Relaxed structures: Ba8RhPtAg2

One point defect at a time was put into Ba8RhPtAg2: Ag vacancy; Rh interstitial. The perfect cell has 24 atoms. Its lattice was held, and the atoms relaxed.

A neutral Ag vacancy in Ba8RhPtAg2 (P2/m), 24-atom cell, relaxed in r2SCAN:
23
Lattice="-7.5832 0 -7.7692 7.7391 0 -7.7953 7.6612 -9.4283 -0.013" pbc="T T T"
Ba 6.223 -7.119 -14.227
Ba 9.768 -9.42 -13.279
Ba 2.164 -4.705 -13.18
Ag 3.948 -7.106 -11.68
Ag 3.948 -2.293 -11.68
Ba 5.731 -4.705 -10.18
Ba -1.865 -0.009 -10.114
Ba 1.672 -7.119 -9.133
Ba 9.34 -7.116 -9.118
Ba 1.682 -2.305 -9.118
Rh 7.739 -9.369 -7.795
Pt 0.078 -4.707 -7.782
Pt 7.739 -4.733 -7.795
Rh 7.739 -0.008 -7.795
Ba 6.138 -7.116 -6.473
Ba 6.136 -2.324 -6.461
Ba -1.526 -2.305 -6.447
Ba 2.021 -0.009 -5.451
Ba 2.093 -4.729 -5.43
Ag 3.87 -2.358 -3.898
Ba 5.646 -4.729 -2.365
Ba 5.71 -9.42 -2.312
Ba 1.603 -2.324 -1.335

A neutral Ag vacancy in Ba8RhPtAg2 (P2/m), 24-atom cell, relaxed in PBEsol:
23
Lattice="-7.3726 0 -7.632 7.5142 0 -7.6479 7.4434 -9.2252 -0.0079" pbc="T T T"
Ba 5.969 -6.965 -14.015
Ba 9.423 -9.204 -12.954
Ba 2.026 -4.6 -12.862
Ag 3.828 -6.956 -11.464
Ag 3.828 -2.236 -11.464
Ba 5.63 -4.6 -10.066
Ba -1.747 -0.012 -10.014
Ba 1.687 -6.965 -8.912
Ba 9.144 -6.962 -8.885
Ba 1.696 -2.256 -8.887
Rh 7.514 -9.167 -7.648
Pt 0.071 -4.61 -7.64
Pt 7.514 -4.637 -7.648
Rh 7.514 -0.006 -7.648
Ba 5.885 -6.962 -6.41
Ba -1.555 -2.256 -6.393
Ba 5.888 -2.273 -6.401
Ba 1.974 -4.637 -5.262
Ba 1.889 -0.012 -5.266
Ag 3.757 -2.309 -3.824
Ba 5.54 -4.637 -2.386
Ba 5.605 -9.204 -2.341
Ba 1.626 -2.273 -1.247

A neutral Rh interstitial in Ba8RhPtAg2 (P2/m), 24-atom cell, relaxed in r2SCAN:
{"group": "C2/m", "cell": {"a": 15.322, "b": 18.857, "c": 10.857, "beta": 134.21}, "sites": [["Ag", "8j", 0.2442, 0.1292, 0.4908], ["Ba", "4i", 0.2225, 0.5, 0.6888], ["Ba", "4i", 0.2356, 0, 0.6955], ["Ba", "8j", 0.0529, 0.3801, 0.8446], ["Ba", "8j", 0.065, 0.1279, 0.8401], ["Ba", "8j", 0.218, 0.2515, 0.6947], ["Pt", "4i", 0.2483, 0, 0.0011], ["Rh", "2b", 0, 0.5, 0], ["Rh", "4e", 0.25, 0.25, 0]]}

A neutral Rh interstitial in Ba8RhPtAg2 (P2/m), 24-atom cell, relaxed in PBEsol:
{"group": "C2/m", "cell": {"a": 14.887, "b": 18.45, "c": 10.611, "beta": 133.95}, "sites": [["Ag", "8j", 0.2423, 0.3706, 0.4869], ["Ba", "4i", 0.2146, 0, 0.6803], ["Ba", "4i", 0.2315, 0.5, 0.6905], ["Ba", "8j", 0.0504, 0.122, 0.845], ["Ba", "8j", 0.0662, 0.3736, 0.8479], ["Ba", "8j", 0.2128, 0.25, 0.6884], ["Pt", "4i", 0.2453, 0, 0.9943], ["Rh", "2a", 0, 0, 0], ["Rh", "4e", 0.25, 0.25, 0]]}
